Relaxed structures: KIr4O8

Biaxial strain was applied to KIr4O8 in the (001) plane. Positive strain is tensile. The atoms and the rest of the lattice relaxed, so that the only stress is the imposed one.

KIr4O8 (I4/m), -1% biaxial strain in the (001) plane, relaxed in PBE (VASP):
{"group": "I4/m", "cell": {"a": 9.981, "c": 3.226}, "sites": [["Ir", "8h", 0.1481, 0.668, 0.5], ["K", "2b", 0, 0, 0.5], ["O", "8h", 0.0484, 0.3389, 0.5], ["O", "8h", 0.1481, 0.7997, 0]]}

KIr4O8 (I4/m), -2% biaxial strain in the (001) plane, relaxed in PBE (VASP):
{"group": "I4/m", "cell": {"a": 9.88, "c": 3.238}, "sites": [["Ir", "8h", 0.1481, 0.6691, 0.5], ["K", "2b", 0, 0, 0.5], ["O", "8h", 0.0496, 0.3383, 0.5], ["O", "8h", 0.1458, 0.8013, 0]]}

KIr4O8 (I4/m), -3% biaxial strain in the (001) plane, relaxed in PBE (VASP):
{"group": "I4/m", "cell": {"a": 9.779, "c": 3.25}, "sites": [["Ir", "8h", 0.1481, 0.6703, 0.5], ["K", "2b", 0, 0, 0.5], ["O", "8h", 0.0509, 0.3377, 0.5], ["O", "8h", 0.1434, 0.803, 0]]}

KIr4O8 (I4/m), -3% biaxial strain in the (001) plane, other dimensions held, relaxed in PBE (VASP):
{"group": "I4/m", "cell": {"a": 9.779, "c": 3.213}, "sites": [["Ir", "8h", 0.1485, 0.6706, 0.5], ["K", "2b", 0, 0, 0.5], ["O", "8h", 0.0502, 0.3372, 0.5], ["O", "8h", 0.1428, 0.8043, 0]]}
